Cd2AgAl (F-43m)

Cd2AgAl was modelled from Li2AgAl (F-43m) by replacing Li by Cd.

PBE: plane-wave DFT (VASP), gave the structure
PET-MAD-S 1.6: machine-learned potential, relaxed for itself

Computing times, on virtual CPUs of a shared server
Method | k-points | One run
PBE (VASP) | 10×10×10 | 66 s on 1 CPU
SCAN (VASP) | 10×10×10 | 4.3 min on 4 CPUs
PET-MAD-S 1.6 | n/a | under 1 s on 1 CPU
One run is the wall time to compute the 4-atom cell from scratch, at fixed geometry with those k-points, plus any analysis of its bands, orbitals and charges, which differs between methods.

A machine-learned potential finds that this structure, once disturbed, distorts and gains at least 78 meV per atom. The plasma energy is the unscreened one, from the bands' slopes on the Fermi surface, which was sampled on a fine grid of its own, and not on the k-mesh. It is not the plasmon's energy, which is shifted by transitions between bands. Among metals that have been measured, Drude fits to optical data mostly come within 10% of such values for simple and noble metals. They are up to about 40% lower for transition metals and their compounds, and lower still for strongly correlated ones. The product ρλ of resistivity and mean free path follows from the Fermi surface alone, which was sampled on a fine grid of its own, and not on the k-mesh. It assumes one mean free path λ for all electrons, and gives neither ρ nor λ by itself. The smaller it is, the less resistivity a thin film's or wire's surfaces add. As a guide to real films it is rough: among metals that have been measured, fits to resistivity against thickness match it for some, and are larger for most, at times tenfold.

data_Cd2AgAl
_symmetry_space_group_name_H-M 'F-43m'
_symmetry_Int_Tables_number 216
_cell_length_a 6.865
_cell_length_b 6.865
_cell_length_c 6.865
_cell_angle_alpha 90
_cell_angle_beta 90
_cell_angle_gamma 90
loop_
_atom_site_label
_atom_site_fract_x
_atom_site_fract_y
_atom_site_fract_z
Cd1 0.25 0.25 0.25
Cd2 0 0 0.5
Al1 0 0 0
Ag1 0.25 0.25 0.75

At 0 K, PBE finds it unstable against strain, though PBE in the program GPAW finds no imaginary vibration at the zone centre. In PBE it is unstable against its elements.

Property | PBE | PET-MAD-S 1.6
Formation energy (eV/atom) | 0.131 | 0.127
Volume per atom (Å³) | 20.22 | 19.22
Drude plasma energy (mean over directions), in eV | 8.80 | n/a
Resistivity times mean free path, ρλ (mean over directions), in 10⁻¹⁶ Ω m² | 7.91 | n/a

It has no band gap in PBE.